Computed properties of In2GeO (I-42d)

This crystal was modelled from Al2CO (I-42d) by replacing Al by In, then replacing C by Ge.

Our DFT code relaxed the cell in r2SCAN, with our DFT code's soft PAW datasets, plane waves to 500 eV, Gaussian smearing of 0.1 eV. A copy was also relaxed with the hybrid HSE06 (our DFT code), PBEsol (our DFT code) and the machine-learned potential MACE-MPA-0.

Computing times, on virtual CPUs of a shared AMD EPYC server
Method | k-points | One run
r2SCAN (our DFT code) | 11×11×11 | 2.8 min on 1 CPU
PBEsol (our DFT code) | 11×11×11 | 1.7 min on 1 CPU
SCAN (VASP) | 11×11×11 | not given
HSE06 (our DFT code) | 9×9×9 | 63 s on 16 CPUs
HISS (our DFT code) | 9×9×9 | 60 s on 16 CPUs
MACE-MPA-0 | n/a | under 1 s on 1 CPU
One run is the wall time to compute the 8-atom cell from scratch, at fixed geometry with those k-points, plus any analysis of its bands, orbitals and charges, which differs between methods.

HSE06 tends to make a metal's bands too wide and its moments too large, so a GGA is often nearer to measurement. The density of states is a broadened average over interpolated bands, and can be 20% or more from the value at the Fermi level itself.

The crystal is tetragonal (I-42d). Its primitive cell in extended XYZ format, in Å:
8
Lattice="-2.7427 2.7427 5.7731 2.7427 -2.7427 5.7731 2.7427 2.7427 -5.7731" pbc="T T T"
Ge 0 2.743 2.887
Ge 0 0 0
O 2.743 0 2.887
O 0 0 5.773
In 1.371 1.064 4.33
In 3.807 1.371 1.443
In 1.371 1.679 -1.443
In -1.064 1.371 7.216

Property | r2SCAN | HSE06 | PBEsol | MACE-MPA-0
Formation energy (eV/atom) | −0.558 | −0.431 | −0.456 | −0.514
Volume per atom (Å³) | 21.71 | 21.72 | 21.57 | 22.30
Bulk modulus (GPa) | n/a | 71 | 68 | n/a
Density of states at E_F (states/eV per atom) | 0.09 | 0.08 | 0.11 | n/a
Shear modulus (GPa) | n/a | 20 | 17 | n/a
Highest phonon at Γ (cm⁻¹) | 329 | 328 | 330 | 288

It has no band gap in r2SCAN, and the states at the Fermi level are mainly Ge p and In p. It has none in HSE06 or HISS either.

At 0 K, r2SCAN finds no imaginary vibration at the zone centre, though MACE-MPA-0 finds it unstable, with imaginary vibration at the zone centre (down to 33i cm⁻¹).